Relaxed structures: In2BNP2

One point defect at a time was put into In2BNP2: N-on-P antisite (4-fold site); In-on-P antisite (4-fold site); O interstitial. The perfect cell has 24 atoms. Its lattice was held, and the atoms relaxed.

A neutral N-on-P antisite (4-fold site) in In2BNP2 (P3m1), 24-atom cell, relaxed in PBEsol (Quantum ESPRESSO):
{"group": "P3m1", "cell": {"a": 7.192, "c": 9.206}, "sites": [["B", "1c", "2/3", "1/3", 0.7004], ["B", "3d", 0.1615, 0.323, 0.7114], ["In", "1a", 0, 0, 0.9896], ["In", "1b", "1/3", "2/3", 0.3653], ["In", "3d", 0.0004, 0.5002, 0.9494], ["In", "3d", 0.305, 0.1525, 0.3473], ["N", "1a", 0, 0, 0.233], ["N", "1c", "2/3", "1/3", 0.8651], ["N", "3d", 0.1626, 0.3253, 0.8771], ["P", "1b", "1/3", "2/3", 0.6388], ["P", "3d", 0.3267, 0.1634, 0.6284], ["P", "3d", 0.5, 0.0001, 0.2223]]}

A neutral In-on-P antisite (4-fold site) in In2BNP2 (P3m1), 24-atom cell, relaxed in PBEsol (Quantum ESPRESSO):
24
Lattice="3.5958 -6.2281 0 -7.1915 0 0 0 0 -9.2062" pbc="T T T"
In -1.762 -3.138 -8.801
In -5.302 -3.149 -8.708
In -7.101 -0.056 -8.666
In -3.523 -0.067 -8.708
N 0.045 -4.182 -8.091
N -3.502 -4.164 -7.951
N -5.312 -1.089 -7.96
N -1.744 -1.118 -7.951
B 0.098 -4.212 -6.603
B -3.492 -4.158 -6.458
B -5.332 -1.077 -6.453
B -1.744 -1.13 -6.458
P 1.886 -5.244 -5.891
P -1.706 -5.237 -5.809
P -3.521 -2.123 -5.755
P 0.084 -2.137 -5.809
In 0.77 -4.599 -3.783
In -2.074 -5.446 -3.276
In -3.406 -2.189 -3.282
In 0.079 -1.714 -3.277
P -1.55 -3.261 -2.112
P -5.3 -3.118 -2.027
P -3.546 -0.084 -2.027
In 2.676 -5.699 -1.878

A neutral O interstitial in In2BNP2 (P3m1), 24-atom cell, relaxed in PBEsol (Quantum ESPRESSO):
25
Lattice="3.5958 -6.2281 0 -7.1915 0 0 0 0 -9.2062" pbc="T T T"
In -3.857 -0.097 -8.95
In -2.013 -3.292 -8.95
In 1.624 -3.214 -8.732
In -0.217 -0.125 -8.449
N -2.126 -1.227 -8.266
N -0.187 -4.26 -8.076
N -3.747 -4.207 -8.019
N -5.517 -1.141 -8.019
B -2.053 -1.185 -6.803
B -0.192 -4.263 -6.579
B -3.661 -4.039 -6.535
B -5.329 -1.151 -6.535
O -1.023 -0.591 -6.212
P -1.89 -5.243 -5.885
P -3.577 -2.065 -5.918
P 1.698 -4.448 -5.624
P 0.592 -2.533 -5.624
In -1.871 -5.232 -3.423
In -3.425 -1.98 -3.424
In 1.953 -5.058 -3.195
In 0.193 -2.006 -3.195
P 0.029 -6.117 -2.206
P -1.684 -3.145 -2.204
P -3.526 -6.187 -1.851
P -5.143 -2.97 -1.931
